Relaxed structures: Fe3Co3Pd4

In Fe3Co3Pd4, every Pd atom was replaced by Ni, Cu or Pt. Each began in the structure of Fe3Co3Pd4, and the atoms and the lattice relaxed within its symmetry.

Fe3Co3Pd4 (P3m1), spin-polarized, unstable to distortion according to a learned potential, relaxed in PBEsol:
{"group": "P3m1", "cell": {"a": 2.624, "c": 21.115}, "sites": [["Co", "1b", "1/3", "2/3", 0.0386], ["Co", "1b", "1/3", "2/3", 0.8598], ["Co", "1c", "2/3", "1/3", 0.95], ["Fe", "1b", "1/3", "2/3", 0.2421], ["Fe", "1c", "2/3", "1/3", 0.3414], ["Fe", "1c", "2/3", "1/3", 0.7666], ["Pd", "1b", "1/3", "2/3", 0.4409], ["Pd", "1b", "1/3", "2/3", 0.6666], ["Pd", "1c", "2/3", "1/3", 0.1403], ["Pd", "1c", "2/3", "1/3", 0.5537]]}

Fe3Co3Pd4 (P3m1), spin-polarized, unstable to distortion according to a learned potential, relaxed in HSE06:
{"group": "P3m1", "cell": {"a": 2.738, "c": 21.12}, "sites": [["Co", "1b", "1/3", "2/3", 0.0395], ["Co", "1b", "1/3", "2/3", 0.8523], ["Co", "1c", "2/3", "1/3", 0.95], ["Fe", "1b", "1/3", "2/3", 0.2434], ["Fe", "1c", "2/3", "1/3", 0.3449], ["Fe", "1c", "2/3", "1/3", 0.7636], ["Pd", "1b", "1/3", "2/3", 0.4427], ["Pd", "1b", "1/3", "2/3", 0.6663], ["Pd", "1c", "2/3", "1/3", 0.1426], ["Pd", "1c", "2/3", "1/3", 0.5546]]}

Fe3Co3Ni4 (P3m1), spin-polarized, unstable to distortion according to a learned potential, relaxed in HSE06:
{"group": "P3m1", "cell": {"a": 2.558, "c": 20.763}, "sites": [["Co", "1b", "1/3", "2/3", 0.0465], ["Co", "1b", "1/3", "2/3", 0.8536], ["Co", "1c", "2/3", "1/3", 0.9492], ["Fe", "1b", "1/3", "2/3", 0.245], ["Fe", "1c", "2/3", "1/3", 0.3508], ["Fe", "1c", "2/3", "1/3", 0.7493], ["Ni", "1b", "1/3", "2/3", 0.4553], ["Ni", "1b", "1/3", "2/3", 0.6506], ["Ni", "1c", "2/3", "1/3", 0.1463], ["Ni", "1c", "2/3", "1/3", 0.5533]]}

Fe3Co3Cu4 (P3m1), spin-polarized, unstable to distortion according to a learned potential, relaxed in PBEsol:
{"group": "P3m1", "cell": {"a": 2.472, "c": 20.658}, "sites": [["Co", "1b", "1/3", "2/3", 0.0432], ["Co", "1b", "1/3", "2/3", 0.8532], ["Co", "1c", "2/3", "1/3", 0.9497], ["Cu", "1b", "1/3", "2/3", 0.4509], ["Cu", "1b", "1/3", "2/3", 0.6543], ["Cu", "1c", "2/3", "1/3", 0.1444], ["Cu", "1c", "2/3", "1/3", 0.5527], ["Fe", "1b", "1/3", "2/3", 0.2464], ["Fe", "1c", "2/3", "1/3", 0.3493], ["Fe", "1c", "2/3", "1/3", 0.756]]}

Fe3Co3Cu4 (P3m1), spin-polarized, unstable to distortion according to a learned potential, relaxed in HSE06:
{"group": "P3m1", "cell": {"a": 2.58, "c": 21.285}, "sites": [["Co", "1b", "1/3", "2/3", 0.0433], ["Co", "1b", "1/3", "2/3", 0.8552], ["Co", "1c", "2/3", "1/3", 0.9489], ["Cu", "1b", "1/3", "2/3", 0.4526], ["Cu", "1b", "1/3", "2/3", 0.6518], ["Cu", "1c", "2/3", "1/3", 0.1447], ["Cu", "1c", "2/3", "1/3", 0.5523], ["Fe", "1b", "1/3", "2/3", 0.2472], ["Fe", "1c", "2/3", "1/3", 0.3504], ["Fe", "1c", "2/3", "1/3", 0.7536]]}

Fe3Co3Pt4 (P3m1), spin-polarized, unstable to distortion according to a learned potential, relaxed in PBEsol:
{"group": "P3m1", "cell": {"a": 2.648, "c": 21.259}, "sites": [["Co", "1b", "1/3", "2/3", 0.0377], ["Co", "1b", "1/3", "2/3", 0.8608], ["Co", "1c", "2/3", "1/3", 0.9501], ["Fe", "1b", "1/3", "2/3", 0.2412], ["Fe", "1c", "2/3", "1/3", 0.3391], ["Fe", "1c", "2/3", "1/3", 0.7695], ["Pt", "1b", "1/3", "2/3", 0.4383], ["Pt", "1b", "1/3", "2/3", 0.6699], ["Pt", "1c", "2/3", "1/3", 0.1393], ["Pt", "1c", "2/3", "1/3", 0.5541]]}

Fe3Co3Pt4 (P3m1), spin-polarized, unstable to distortion according to a learned potential, relaxed in HSE06:
{"group": "P3m1", "cell": {"a": 2.73, "c": 21.4}, "sites": [["Co", "1b", "1/3", "2/3", 0.0394], ["Co", "1b", "1/3", "2/3", 0.8538], ["Co", "1c", "2/3", "1/3", 0.9507], ["Fe", "1b", "1/3", "2/3", 0.2423], ["Fe", "1c", "2/3", "1/3", 0.3423], ["Fe", "1c", "2/3", "1/3", 0.766], ["Pt", "1b", "1/3", "2/3", 0.4406], ["Pt", "1b", "1/3", "2/3", 0.6683], ["Pt", "1c", "2/3", "1/3", 0.1418], ["Pt", "1c", "2/3", "1/3", 0.5547]]}

Fe3Co3Cu4 (P3m1), held on the lattice of Fe3Co3Pd4, spin-polarized, relaxed in r2SCAN:
{"group": "P3m1", "cell": {"a": 2.672, "c": 21.136}, "sites": [["Co", "1b", "1/3", "2/3", 0.0408], ["Co", "1b", "1/3", "2/3", 0.8575], ["Co", "1c", "2/3", "1/3", 0.9498], ["Cu", "1b", "1/3", "2/3", 0.453], ["Cu", "1b", "1/3", "2/3", 0.653], ["Cu", "1c", "2/3", "1/3", 0.1416], ["Cu", "1c", "2/3", "1/3", 0.553], ["Fe", "1b", "1/3", "2/3", 0.2452], ["Fe", "1c", "2/3", "1/3", 0.3502], ["Fe", "1c", "2/3", "1/3", 0.7558]]}

Fe3Co3Cu4 (P3m1), held on the lattice of Fe3Co3Pd4, spin-polarized, relaxed in PBEsol:
{"group": "P3m1", "cell": {"a": 2.624, "c": 21.11}, "sites": [["Co", "1b", "1/3", "2/3", 0.0409], ["Co", "1b", "1/3", "2/3", 0.8552], ["Co", "1c", "2/3", "1/3", 0.9494], ["Cu", "1b", "1/3", "2/3", 0.4513], ["Cu", "1b", "1/3", "2/3", 0.6555], ["Cu", "1c", "2/3", "1/3", 0.1423], ["Cu", "1c", "2/3", "1/3", 0.5534], ["Fe", "1b", "1/3", "2/3", 0.2452], ["Fe", "1c", "2/3", "1/3", 0.349], ["Fe", "1c", "2/3", "1/3", 0.7578]]}

Fe3Co3Cu4 (P3m1), held on the lattice of Fe3Co3Pd4, spin-polarized, relaxed in HSE06:
{"group": "P3m1", "cell": {"a": 2.738, "c": 21.119}, "sites": [["Co", "1b", "1/3", "2/3", 0.042], ["Co", "1b", "1/3", "2/3", 0.8559], ["Co", "1c", "2/3", "1/3", 0.9491], ["Cu", "1b", "1/3", "2/3", 0.4532], ["Cu", "1b", "1/3", "2/3", 0.6508], ["Cu", "1c", "2/3", "1/3", 0.1449], ["Cu", "1c", "2/3", "1/3", 0.5519], ["Fe", "1b", "1/3", "2/3", 0.2469], ["Fe", "1c", "2/3", "1/3", 0.3519], ["Fe", "1c", "2/3", "1/3", 0.7534]]}
